Relaxed structures: TiSn4S8Se2

In TiSn4S8Se2, every Ti atom was replaced by Nb or Hf. Each began in the structure of TiSn4S8Se2, and the atoms and the lattice relaxed within its symmetry.

TiSn4S8Se2 (C2/m), relaxed in rev-vdW-DF2 (VASP):
{"group": "C2/m", "cell": {"a": 22.704, "b": 3.656, "c": 8.641, "beta": 105.78}, "sites": [["S", "4i", 0.016, 0, 0.2013], ["S", "4i", 0.0825, 0.5, 0.5804], ["S", "4i", 0.183, 0, 0.3822], ["S", "4i", 0.2165, 0, 0.8183], ["Se", "4i", 0.1174, 0.5, 0.0357], ["Sn", "4i", 0.0986, 0, 0.7985], ["Sn", "4i", 0.2002, 0.5, 0.6016], ["Ti", "2b", 0, 0.5, 0]]}

NbSn4S8Se2 (C2/m), relaxed in rev-vdW-DF2 (VASP):
{"group": "C2/m", "cell": {"a": 22.827, "b": 3.638, "c": 8.761, "beta": 107.34}, "sites": [["Nb", "2b", 0, 0.5, 0], ["S", "4i", 0.0164, 0, 0.2066], ["S", "4i", 0.0827, 0.5, 0.5709], ["S", "4i", 0.1826, 0, 0.3799], ["S", "4i", 0.2174, 0, 0.8147], ["Se", "4i", 0.1165, 0.5, 0.0316], ["Sn", "4i", 0.0992, 0, 0.7883], ["Sn", "4i", 0.2006, 0.5, 0.5989]]}

HfSn4S8Se2 (C2/m), relaxed in rev-vdW-DF2 (VASP):
{"group": "C2/m", "cell": {"a": 22.991, "b": 3.696, "c": 8.664, "beta": 105.41}, "sites": [["Hf", "2b", 0, 0.5, 0], ["S", "4i", 0.0143, 0, 0.2112], ["S", "4i", 0.0852, 0.5, 0.5847], ["S", "4i", 0.184, 0, 0.3844], ["S", "4i", 0.2171, 0, 0.8171], ["Se", "4i", 0.1207, 0.5, 0.0356], ["Sn", "4i", 0.1015, 0, 0.8011], ["Sn", "4i", 0.2009, 0.5, 0.602]]}
